Relaxed structures: TaMo2

Biaxial strain was applied to TaMo2 in the (001) plane. Positive strain is tensile. Indices refer to the conventional cell of the ordered crystal (Fmmm). On the cubic axes of the simpler crystal in which Mo and Ta aren't told apart, (001) is of the type {110}. The atoms and the rest of the lattice relaxed, so that the only stress is the imposed one.

TaMo2 (Fmmm), -0.75% biaxial strain in the (001) plane, relaxed in PBE (VASP):
{"group": "Fmmm", "cell": {"a": 3.18, "b": 4.562, "c": 13.561}, "sites": [["Mo", "8i", 0, 0, 0.1694], ["Ta", "4b", 0, 0, 0.5]]}

TaMo2 (Fmmm), +0.75% biaxial strain in the (001) plane, relaxed in PBE (VASP):
{"group": "Fmmm", "cell": {"a": 3.229, "b": 4.631, "c": 13.369}, "sites": [["Mo", "8i", 0, 0, 0.1694], ["Ta", "4b", 0, 0, 0.5]]}

TaMo2 (Fmmm), +1.5% biaxial strain in the (001) plane, relaxed in PBE (VASP):
{"group": "Fmmm", "cell": {"a": 3.253, "b": 4.665, "c": 13.275}, "sites": [["Mo", "8i", 0, 0, 0.1694], ["Ta", "4b", 0, 0, 0.5]]}

TaMo2 (Fmmm), +1.5% biaxial strain in the (001) plane, other dimensions held, relaxed in PBE (VASP):
{"group": "Fmmm", "cell": {"a": 3.253, "b": 4.665, "c": 13.463}, "sites": [["Mo", "8i", 0, 0, 0.1695], ["Ta", "4b", 0, 0, 0.5]]}
